Computed properties of Mo2Ru3 (I4/mmm)

Mo2Ru3 was derived from V2Ru3 (I4/mmm) by replacing V by Mo.

The geometry is from r2SCAN (our DFT code, 500 eV cutoff) under symmetry constraints. Values from PBEsol (our DFT code) follow a separate relaxation.

Computing times, on virtual CPUs of a shared Intel Xeon server
Method | k-points | One run
r2SCAN (our DFT code) | 12×12×12 | 98 s on 1 CPU
r2SCAN (VASP) | 12×12×12 | not given
PBEsol (our DFT code) | 12×12×12 | 70 s on 1 CPU
r2SCAN-L (VASP) | 12×12×12 | not given
r2SCAN+SOC (our DFT code) | 12×12×12 | 4.2 min on 4 CPUs
HSE06 (our DFT code) | 10×10×10 | 64 s on 8 CPUs
One run is the wall time to compute the 5-atom cell from scratch, at fixed geometry with those k-points, plus any analysis of its bands, orbitals and charges, which differs between methods.

A machine-learned potential finds that this structure, once disturbed, distorts and gains at least 142 meV per atom. The plasma energy is the unscreened one, from the bands' slopes on the Fermi surface, which was sampled on a fine grid of its own, and not on the k-mesh. It is not the plasmon's energy, which is shifted by transitions between bands. Among metals that have been measured, Drude fits to optical data mostly come within 10% of such values for simple and noble metals. They are up to about 40% lower for transition metals and their compounds, and lower still for strongly correlated ones. The mean over directions is a root mean square. The product ρλ of resistivity and mean free path follows from the Fermi surface alone, which was sampled on a fine grid of its own, and not on the k-mesh. It assumes one mean free path λ for all electrons, and gives neither ρ nor λ by itself. The smaller it is, the less resistivity a thin film's or wire's surfaces add. As a guide to real films it is rough: among metals that have been measured, fits to resistivity against thickness match it for some, and are larger for most, at times tenfold. The mean over directions is a harmonic one.

data_Mo2Ru3
_symmetry_space_group_name_H-M 'I4/mmm'
_symmetry_Int_Tables_number 139
_cell_length_a 3.16
_cell_length_b 3.16
_cell_length_c 14.817
_cell_angle_alpha 90
_cell_angle_beta 90
_cell_angle_gamma 90
loop_
_atom_site_label
_atom_site_fract_x
_atom_site_fract_y
_atom_site_fract_z
Mo1 0 0 0.3902
Ru1 0 0 0
Ru2 0 0 0.1911

At 0 K, PBEsol finds it unstable against strain. In r2SCAN it is unstable against its elements.

Method | Formation energy (eV/atom) | Volume per atom (Å³) | Drude plasma energy (mean over directions), in eV | Resistivity times mean free path, ρλ (mean over directions), in 10⁻¹⁶ Ω m²
r2SCAN | 0.231 | 14.79 | 4.26 | 9.5
PBEsol | 0.263 | 14.52 | 4.21 | 9.0

It has no band gap in r2SCAN, and the states at the Fermi level are mainly Ru d and Mo d. It has none in HSE06 either.

A sample of this composition has been made, with a cell that fits P63/mmc (quoted by Anderson et al., 1960).